Relaxed structures: MgTiH3

In MgTiH3, every Ti atom was replaced by Sn or Hf. Each began in the structure of MgTiH3, and the atoms and the lattice relaxed within its symmetry.

MgSnH3 (Cmcm), unstable to distortion according to a learned potential, relaxed in PBEsol (GPAW):
{"group": "Cmcm", "cell": {"a": 3.852, "b": 12.858, "c": 4.856}, "sites": [["H", "4c", 0, 0.3884, 0.75], ["H", "8f", 0, 0.199, 0.5112], ["Mg", "4c", 0, 0.0812, 0.25], ["Sn", "4c", 0, 0.3381, 0.25]]}

MgHfH3 (Cmcm), unstable to distortion according to a learned potential, relaxed in PBEsol (GPAW):
{"group": "Cmcm", "cell": {"a": 3.179, "b": 12.309, "c": 5.141}, "sites": [["H", "4c", 0, 0.4666, 0.25], ["H", "8f", 0, 0.1862, 0.5124], ["Hf", "4c", 0, 0.3111, 0.25], ["Mg", "4c", 0, 0.0594, 0.25]]}

MgSnH3 (Cmcm), held on the lattice of MgTiH3, relaxed in PBEsol (GPAW):
{"group": "Cmcm", "cell": {"a": 3.022, "b": 11.977, "c": 4.878}, "sites": [["H", "4c", 0, 0.4753, 0.75], ["H", "8f", 0, 0.2139, 0.0229], ["Mg", "4c", 0, 0.0935, 0.25], ["Sn", "4c", 0, 0.3561, 0.25]]}
